Relaxed structures: Cd2ZnS3

Films of Cd2ZnS3 with (100) faces were cut to different thicknesses. Each has the bulk's composition, and bare surfaces. Indices refer to the conventional cell of the ordered crystal (I-4m2). The in-plane lattice was held at the bulk's, and all atoms relaxed.

The (100) surface of Cd2ZnS3 (I-4m2), 4.1 Å film, relaxed in PBE (GPAW):
12
Lattice="4.0521 0 0 0 17.426 0 0 0 15.0297" pbc="T T F"
S 0 7.247 6.349
S 0 12.864 6.322
S 0 1.054 6.354
Zn 2.026 0.197 7.138
Cd 2.026 6.107 7.21
Cd 2.026 11.74 7.193
Cd 0 3.027 7.837
Cd 0 14.82 7.819
Zn 0 8.91 7.891
S 2.026 4.151 8.707
S 2.026 9.767 8.676
S 2.026 15.96 8.68

The (100) surface of Cd2ZnS3 (I-4m2), 6.1 Å film, relaxed in PBE (GPAW):
18
Lattice="4.0521 0 0 0 17.426 0 0 0 17.0594" pbc="T T F"
S 0 13.062 6.319
S 0 1.203 6.367
S 0 7.426 6.446
Cd 2.026 11.756 6.832
Zn 2.026 0.209 6.905
Cd 2.026 6.094 6.871
Cd 0 2.595 8.53
S 2.026 4.183 8.53
Zn 0 8.554 8.53
S 2.026 9.878 8.53
Cd 0 14.372 8.53
S 2.026 15.97 8.53
Zn 2.026 0.209 10.155
Cd 2.026 6.094 10.188
Cd 2.026 11.756 10.227
S 0 7.426 10.613
S 0 1.203 10.693
S 0 13.062 10.74

The (100) surface of Cd2ZnS3 (I-4m2), 8.1 Å film, relaxed in PBE (GPAW):
24
Lattice="4.0521 0 0 0 17.426 0 0 0 19.089" pbc="T T F"
S 0 1.121 6.345
S 0 13.056 6.273
S 0 7.471 6.413
Cd 2.026 11.804 6.944
Zn 2.026 0.2 7.014
Cd 2.026 6.192 6.998
Cd 0 2.702 8.32
Zn 0 8.651 8.416
Cd 0 14.462 8.356
S 2.026 4.243 8.556
S 2.026 9.934 8.596
S 2.026 16.007 8.663
S 0 7.294 10.426
S 0 1.221 10.493
S 0 12.956 10.533
Cd 2.026 5.749 10.733
Zn 2.026 17.364 10.673
Cd 2.026 11.415 10.769
Cd 0 3.091 12.145
Zn 0 8.913 12.075
Cd 0 14.905 12.091
S 2.026 9.834 12.744
S 2.026 16.184 12.676
S 2.026 4.343 12.816
